RbCl3 (R-3m)

RbCl3 was derived from KCl3 (R-3m) by replacing K by Rb.

VASP relaxed the cell in HSE06, with PBE PAW potentials (Cl, Rb_sv), a 520 eV cutoff, Gaussian smearing of 0.02 eV, 25% exact exchange screened at 0.2 1/Å, and energies, forces and stresses corrected to twice the k-points along each axis by r2SCAN's change. A copy was also relaxed with r2SCAN (VASP) and the machine-learned potential MACE-MPA-0+D3(BJ).

Computing times, on virtual CPUs of a shared Intel Xeon server
Method | k-points | One run
HSE06 (VASP) | 4×4×4 | 11 min on 2 CPUs
r2SCAN (VASP) | 7×7×7 | 2.9 min on 1 CPU
DD-r2SCANH (VASP) | 4×4×4 | 4.8 min on 2 CPUs
MACE-MPA-0+D3(BJ) | n/a | under 1 s on 1 CPU
One run is the wall time to compute the 4-atom cell from scratch, at fixed geometry with those k-points, plus any analysis of its bands, orbitals and charges, which differs between methods. One run of DD-r2SCANH (VASP) leaves out the run for its permittivity. Semilocal runs correct the energies, forces and stresses of HSE06 (VASP) for a coarse k-mesh, and a single run's time leaves them out.

data_RbCl3
_symmetry_space_group_name_H-M 'R-3m'
_symmetry_Int_Tables_number 166
_cell_length_a 5.383
_cell_length_b 5.383
_cell_length_c 21.282
_cell_angle_alpha 90
_cell_angle_beta 90
_cell_angle_gamma 120
loop_
_atom_site_label
_atom_site_fract_x
_atom_site_fract_y
_atom_site_fract_z
Cl1 0 0 0.5
Cl2 0 0 0.3935
Rb1 0 0 0

Rb has 6 Cl at 3.36 Å.

Property | HSE06 | r2SCAN | MACE-MPA-0+D3(BJ)
Band gap (eV) | 4.09 | 2.89 | n/a
Formation energy (eV/atom) | −1.014 | −1.144 | −1.220
Volume per atom (Å³) | 44.50 | 43.79 | 44.47
Bulk modulus (GPa) | n/a | n/a | 12
Harmonic-mean electron mass (m_e) | n/a | 1.747 | n/a
Highest TO phonon at Γ (cm⁻¹) | n/a | 270 | 270

In HSE06 the gap is indirect; the valence edge is mainly Cl p; the conduction edge is mainly Cl p. The hybrid DD-r2SCANH in the program VASP disagrees on the band gap, giving 6.36 eV. LDA in the program Quantum ESPRESSO disagrees on the volume per atom, giving 39.20 Å³.

At 0 K, PBEsol in the program VASP finds almost no stiffness against one strain.